Relaxed structures: NiAu7

One point defect at a time was put into NiAu7: Ni vacancy; Au vacancy (next to 12 Au); Au interstitial. The perfect cell has 32 atoms. Its lattice was held, and the atoms relaxed.

A neutral Ni vacancy in NiAu7 (Fm-3m), 32-atom cell, relaxed in r2SCAN:
{"group": "Pm-3m", "cell": {"a": 8.117}, "sites": [["Au", "1b", 0.5, 0.5, 0.5], ["Au", "3d", 0, 0, 0.5], ["Au", "12i", 0, 0.2507, 0.2507], ["Au", "12j", 0.2499, 0.2499, 0.5], ["Ni", "3c", 0, 0.5, 0.5]]}

A neutral Ni vacancy in NiAu7 (Fm-3m), 32-atom cell, relaxed in PBEsol:
{"group": "Pm-3m", "cell": {"a": 8.039}, "sites": [["Au", "1b", 0.5, 0.5, 0.5], ["Au", "3d", 0, 0, 0.5], ["Au", "12i", 0, 0.2504, 0.2504], ["Au", "12j", 0.2499, 0.2499, 0.5], ["Ni", "3c", 0, 0.5, 0.5]]}

A neutral Au vacancy (next to 12 Au) in NiAu7 (Fm-3m), 32-atom cell, relaxed in r2SCAN:
{"group": "Pm-3m", "cell": {"a": 8.117}, "sites": [["Au", "3d", 0, 0, 0.5], ["Au", "12i", 0, 0.2514, 0.2514], ["Au", "12j", 0.2553, 0.2553, 0.5], ["Ni", "1a", 0, 0, 0], ["Ni", "3c", 0, 0.5, 0.5]]}

A neutral Au vacancy (next to 12 Au) in NiAu7 (Fm-3m), 32-atom cell, relaxed in PBEsol:
{"group": "Pm-3m", "cell": {"a": 8.039}, "sites": [["Au", "3d", 0, 0, 0.5], ["Au", "12i", 0, 0.2514, 0.2514], ["Au", "12j", 0.2551, 0.2551, 0.5], ["Ni", "1a", 0, 0, 0], ["Ni", "3c", 0, 0.5, 0.5]]}

A neutral Au interstitial in NiAu7 (Fm-3m), 32-atom cell, relaxed in r2SCAN:
{"group": "P4mm", "cell": {"a": 8.117, "c": 8.117}, "sites": [["Au", "1a", 0, 0, 0.4969], ["Au", "1b", 0.5, 0.5, 0.4894], ["Au", "1b", 0.5, 0.5, 0.8476], ["Au", "2c", 0, 0.5, 0.9963], ["Au", "4d", 0.2399, 0.2399, 0.4924], ["Au", "4d", 0.2709, 0.2709, 0.9956], ["Au", "4e", 0, 0.2364, 0.7669], ["Au", "4e", 0, 0.2412, 0.2302], ["Au", "4f", 0.2046, 0.5, 0.7101], ["Au", "4f", 0.2265, 0.5, 0.2634], ["Ni", "1a", 0, 0, 0.0019], ["Ni", "1b", 0.5, 0.5, 0.133], ["Ni", "2c", 0, 0.5, 0.4773]]}

A neutral Au interstitial in NiAu7 (Fm-3m), 32-atom cell, relaxed in PBEsol:
{"group": "P4mm", "cell": {"a": 8.039, "c": 8.039}, "sites": [["Au", "1a", 0, 0, 0.4946], ["Au", "1b", 0.5, 0.5, 0.4908], ["Au", "1b", 0.5, 0.5, 0.8582], ["Au", "2c", 0, 0.5, 0.9938], ["Au", "4d", 0.2404, 0.2404, 0.4916], ["Au", "4d", 0.2684, 0.2684, 0.9952], ["Au", "4e", 0, 0.2379, 0.7616], ["Au", "4e", 0, 0.241, 0.2296], ["Au", "4f", 0.2101, 0.5, 0.7121], ["Au", "4f", 0.2236, 0.5, 0.2634], ["Ni", "1a", 0, 0, 0.9978], ["Ni", "1b", 0.5, 0.5, 0.1426], ["Ni", "2c", 0, 0.5, 0.4824]]}
